Computed properties of Lu2ScInN (P4/mmm)

This crystal was built from Sc3InN (Pm-3m) by replacing 66.7% of the Sc by Y in an ordered pattern, then replacing Y by Lu.

Method
r2SCAN: meta-GGA DFT (VASP), gave the structure
PBEsol: plane-wave DFT (VASP), relaxed for itself
PET-OMat-S: machine-learned potential, relaxed for itself
revTPSS: meta-GGA DFT (VASP), relaxed for itself

Computing times, on virtual CPUs of a shared Intel Xeon server
Method | k-points | One run
r2SCAN (VASP) | 7×7×8 | 4.6 min on 2 CPUs
PBEsol (VASP) | 7×7×8 | 2.1 min on 1 CPU
revTPSS (VASP) | 7×7×8 | 3.5 min on 4 CPUs
HSE06 (VASP) | 8×8×8 | 44 min on 16 CPUs
PET-OMat-S | n/a | under 1 s on 1 CPU
One run is the wall time to compute the 5-atom cell from scratch, at fixed geometry with those k-points, plus any analysis of its bands, orbitals and charges, which differs between methods. HSE06 (VASP) takes its exact exchange from every second k-point along each axis.

The density of states is a broadened average over interpolated bands, and can be 20% or more from the value at the Fermi level itself.

Structure
data_Lu2ScInN
_symmetry_space_group_name_H-M 'P4/mmm'
_symmetry_Int_Tables_number 123
_cell_length_a 4.658
_cell_length_b 4.658
_cell_length_c 4.498
_cell_angle_alpha 90
_cell_angle_beta 90
_cell_angle_gamma 90
loop_
_atom_site_label
_atom_site_fract_x
_atom_site_fract_y
_atom_site_fract_z
N1 0.5 0.5 0.5
Lu1 0 0.5 0.5
Sc1 0.5 0.5 0
In1 0 0 0

Properties
Formation energy (eV/atom): r2SCAN gives −1.201, PBEsol gives −1.130, PET-OMat-S gives −1.071, revTPSS gives −1.182
Volume per atom (Å³): r2SCAN gives 19.52, PBEsol gives 18.96, PET-OMat-S gives 19.69, revTPSS gives 17.71
Bulk modulus (GPa): r2SCAN gives 105, PBEsol gives 107, PET-OMat-S gives 97
Density of states at E_F (states/eV per atom): r2SCAN gives 0.42, PBEsol gives 0.41, revTPSS gives 0.37
Shear modulus (GPa): r2SCAN gives 81, PBEsol gives 82, PET-OMat-S gives 74
Debye temperature from elasticity (K): r2SCAN gives 368, PBEsol gives 367, PET-OMat-S gives 353

It has no band gap in r2SCAN, and the states at the Fermi level are mainly Lu d and Sc d. It has none in HSE06 either.

Stability
At 0 K, PBEsol finds no imaginary vibration at the zone centre.